Relaxed structures: RhPt2Zn3

Films of RhPt2Zn3 were cut with (110) or (101) faces. Each has the bulk's composition, and bare surfaces. Indices refer to the conventional cell of the ordered crystal (P4/mmm). On the cubic axes of the simpler crystal in which Rh and Pt aren't told apart, (110) is of the type {110} and (101) is of the type {310}. The in-plane lattice was held at the bulk's, and all atoms relaxed.

RhPt2Zn3 (P4/mmm), relaxed in PBEsol (our DFT code):
{"group": "P4/mmm", "cell": {"a": 3.018, "c": 8.965}, "sites": [["Pt", "2g", 0, 0, 0.3313], ["Rh", "1a", 0, 0, 0], ["Zn", "1d", 0.5, 0.5, 0.5], ["Zn", "2h", 0.5, 0.5, 0.1587]]}

RhPt2Zn3 (P4/mmm), relaxed in BEEF-vdW (VASP):
{"group": "P4/mmm", "cell": {"a": 3.09, "c": 9.142}, "sites": [["Pt", "2g", 0, 0, 0.3314], ["Rh", "1a", 0, 0, 0], ["Zn", "1d", 0.5, 0.5, 0.5], ["Zn", "2h", 0.5, 0.5, 0.1583]]}

RhPt2Zn3 (P4/mmm), relaxed in r2SCAN+SOC (our DFT code):
{"group": "P4/mmm", "cell": {"a": 3.03, "c": 9.007}, "sites": [["Pt", "2g", 0, 0, 0.3313], ["Rh", "1a", 0, 0, 0], ["Zn", "1d", 0.5, 0.5, 0.5], ["Zn", "2h", 0.5, 0.5, 0.1584]]}

The (110) surface of RhPt2Zn3 (P4/mmm), 10.7 Å film, relaxed in r2SCAN (our DFT code):
30
Lattice="9.0072 0 0 0 4.2858 0 0 0 21.5375" pbc="T T F"
Zn 4.504 0 6.318
Zn 1.486 0 6.405
Zn 7.522 0 6.405
Rh 0 2.143 6.539
Pt 3.016 2.143 6.59
Pt 5.991 2.143 6.59
Rh 0 0 8.589
Pt 2.988 0 8.647
Pt 6.019 0 8.647
Zn 1.434 2.143 8.625
Zn 7.573 2.143 8.625
Zn 4.504 2.143 8.661
Zn 1.416 0 10.769
Zn 4.504 0 10.769
Zn 7.591 0 10.769
Rh 0 2.143 10.769
Pt 2.972 2.143 10.769
Pt 6.035 2.143 10.769
Rh 0 0 12.949
Pt 2.988 0 12.891
Pt 6.019 0 12.891
Zn 1.434 2.143 12.912
Zn 4.504 2.143 12.876
Zn 7.573 2.143 12.912
Pt 3.016 2.143 14.947
Pt 5.991 2.143 14.947
Rh 0 2.143 14.999
Zn 1.486 0 15.133
Zn 7.522 0 15.133
Zn 4.504 0 15.22

The (110) surface of RhPt2Zn3 (P4/mmm), 10.7 Å film, relaxed in PBEsol (our DFT code):
30
Lattice="8.9649 0 0 0 4.2688 0 0 0 21.5375" pbc="T T F"
Zn 4.482 0 6.333
Zn 1.478 0 6.408
Zn 7.487 0 6.408
Rh 0 2.134 6.566
Pt 2.999 2.134 6.612
Pt 5.966 2.134 6.612
Rh 0 0 8.594
Zn 1.431 2.134 8.64
Zn 7.534 2.134 8.64
Pt 2.975 0 8.65
Pt 5.99 0 8.65
Zn 4.482 2.134 8.672
Zn 1.412 0 10.769
Zn 4.482 0 10.769
Zn 7.553 0 10.769
Rh 0 2.134 10.769
Pt 2.959 2.134 10.769
Pt 6.006 2.134 10.769
Rh 0 0 12.943
Pt 2.975 0 12.887
Pt 5.99 0 12.887
Zn 1.431 2.134 12.897
Zn 4.482 2.134 12.866
Zn 7.534 2.134 12.897
Pt 2.999 2.134 14.926
Pt 5.966 2.134 14.926
Rh 0 2.134 14.972
Zn 1.478 0 15.13
Zn 7.487 0 15.13
Zn 4.482 0 15.204

The (110) surface of RhPt2Zn3 (P4/mmm), 10.7 Å film, relaxed in BEEF-vdW (VASP):
30
Lattice="9.1416 0 0 0 4.3694 0 0 0 21.5375" pbc="T T F"
Zn 4.571 0 6.219
Zn 1.501 0 6.29
Zn 7.64 0 6.29
Rh 0 2.185 6.458
Pt 3.059 2.185 6.505
Pt 6.082 2.185 6.505
Rh 0 0 8.539
Pt 3.033 0 8.602
Pt 6.108 0 8.602
Zn 1.455 2.185 8.586
Zn 4.571 2.185 8.62
Zn 7.687 2.185 8.586
Zn 1.434 0 10.769
Zn 4.571 0 10.769
Zn 7.708 0 10.769
Rh 0 2.185 10.769
Pt 3.018 2.185 10.769
Pt 6.124 2.185 10.769
Pt 3.033 0 12.935
Pt 6.108 0 12.935
Zn 4.571 2.185 12.917
Rh 0 0 12.998
Zn 1.455 2.185 12.951
Zn 7.687 2.185 12.951
Pt 3.059 2.185 15.032
Pt 6.082 2.185 15.032
Rh 0 2.185 15.08
Zn 1.501 0 15.248
Zn 7.64 0 15.248
Zn 4.571 0 15.318

The (110) surface of RhPt2Zn3 (P4/mmm), 10.7 Å film, relaxed in r2SCAN+SOC (our DFT code):
30
Lattice="9.0079 0 0 0 4.2845 0 0 0 21.5375" pbc="T T F"
Zn 4.504 0 6.32
Zn 1.487 0 6.403
Zn 7.521 0 6.403
Rh 0 2.142 6.538
Pt 3.019 2.142 6.599
Pt 5.989 2.142 6.599
Rh 0 0 8.588
Pt 2.988 0 8.646
Pt 6.02 0 8.646
Zn 1.433 2.142 8.627
Zn 7.575 2.142 8.627
Zn 4.504 2.142 8.669
Zn 1.416 0 10.769
Zn 4.504 0 10.769
Zn 7.592 0 10.769
Rh 0 2.142 10.769
Pt 2.97 2.142 10.769
Pt 6.038 2.142 10.769
Rh 0 0 12.949
Pt 2.988 0 12.891
Pt 6.02 0 12.891
Zn 1.433 2.142 12.911
Zn 4.504 2.142 12.868
Zn 7.575 2.142 12.911
Pt 3.019 2.142 14.939
Pt 5.989 2.142 14.939
Rh 0 2.142 14.999
Zn 1.487 0 15.134
Zn 7.521 0 15.134
Zn 4.504 0 15.218

The (101) surface of RhPt2Zn3 (P4/mmm), 11.4 Å film, relaxed in r2SCAN (our DFT code):
24
Lattice="9.5034 0 0 0 3.0305 0 0 0 23.5349" pbc="T T F"
Zn 0.75 1.515 6.576
Pt 5.811 0 6.728
Zn 3.846 1.515 7.261
Rh 8.533 0 7.493
Pt 1.982 0 8.26
Zn 6.726 1.515 8.529
Zn 9.481 1.515 9.334
Pt 4.683 0 9.379
Zn 2.763 1.515 10.296
Rh 7.62 0 10.373
Pt 0.89 0 11.313
Zn 5.728 1.515 11.256
Pt 3.775 0 12.221
Zn 8.44 1.515 12.279
Rh 6.549 0 13.162
Zn 1.902 1.515 13.239
Pt 9.485 0 14.156
Zn 4.688 1.515 14.201
Zn 7.443 1.515 15.006
Pt 2.683 0 15.275
Rh 5.635 0 16.042
Zn 0.819 1.515 16.274
Pt 8.357 0 16.807
Zn 3.915 1.515 16.959

The (101) surface of RhPt2Zn3 (P4/mmm), 11.4 Å film, relaxed in PBEsol (our DFT code):
24
Lattice="9.4594 0 0 0 3.0185 0 0 0 23.5349" pbc="T T F"
Zn 0.741 1.509 6.59
Pt 5.797 0 6.759
Zn 3.822 1.509 7.262
Rh 8.481 0 7.516
Pt 1.964 0 8.279
Zn 6.689 1.509 8.562
Zn 9.444 1.509 9.347
Pt 4.648 0 9.376
Zn 2.744 1.509 10.3
Rh 7.596 0 10.39
Zn 5.697 1.509 11.243
Pt 0.885 0 11.326
Pt 3.759 0 12.209
Zn 8.406 1.509 12.292
Rh 6.507 0 13.145
Zn 1.9 1.509 13.234
Pt 9.454 0 14.159
Zn 4.659 1.509 14.188
Zn 7.414 1.509 14.973
Pt 2.679 0 15.256
Rh 5.621 0 16.019
Zn 0.822 1.509 16.272
Pt 8.306 0 16.776
Zn 3.903 1.509 16.945

The (101) surface of RhPt2Zn3 (P4/mmm), 11.4 Å film, relaxed in BEEF-vdW (VASP):
24
Lattice="9.6496 0 0 0 3.0896 0 0 0 23.5349" pbc="T T F"
Zn 0.78 1.545 6.422
Pt 5.933 0 6.586
Zn 3.944 1.545 7.176
Rh 8.708 0 7.429
Pt 2.03 0 8.176
Zn 6.845 1.545 8.444
Pt 4.775 0 9.326
Zn 9.645 1.545 9.304
Rh 7.74 0 10.34
Zn 2.814 1.545 10.253
Zn 5.821 1.545 11.249
Pt 0.915 0 11.312
Pt 3.822 0 12.223
Zn 8.566 1.545 12.286
Rh 6.647 0 13.195
Zn 1.923 1.545 13.282
Pt 9.612 0 14.209
Zn 4.741 1.545 14.231
Zn 7.542 1.545 15.091
Pt 2.707 0 15.359
Rh 5.678 0 16.106
Zn 0.793 1.545 16.358
Pt 8.454 0 16.949
Zn 3.957 1.545 17.113

The (101) surface of RhPt2Zn3 (P4/mmm), 11.4 Å film, relaxed in r2SCAN+SOC (our DFT code):
24
Lattice="9.5037 0 0 0 3.0296 0 0 0 23.5349" pbc="T T F"
Zn 0.75 1.515 6.581
Pt 5.813 0 6.741
Zn 3.838 1.515 7.252
Rh 8.525 0 7.489
Pt 1.979 0 8.266
Zn 6.725 1.515 8.541
Zn 9.482 1.515 9.333
Pt 4.677 0 9.375
Zn 2.761 1.515 10.297
Rh 7.625 0 10.379
Zn 5.726 1.515 11.249
Pt 0.889 0 11.318
Pt 3.776 0 12.217
Zn 8.443 1.515 12.286
Rh 6.544 0 13.155
Zn 1.905 1.515 13.238
Pt 9.492 0 14.16
Zn 4.687 1.515 14.202
Zn 7.444 1.515 14.994
Pt 2.687 0 15.269
Rh 5.644 0 16.046
Zn 0.827 1.515 16.283
Pt 8.356 0 16.794
Zn 3.915 1.515 16.954
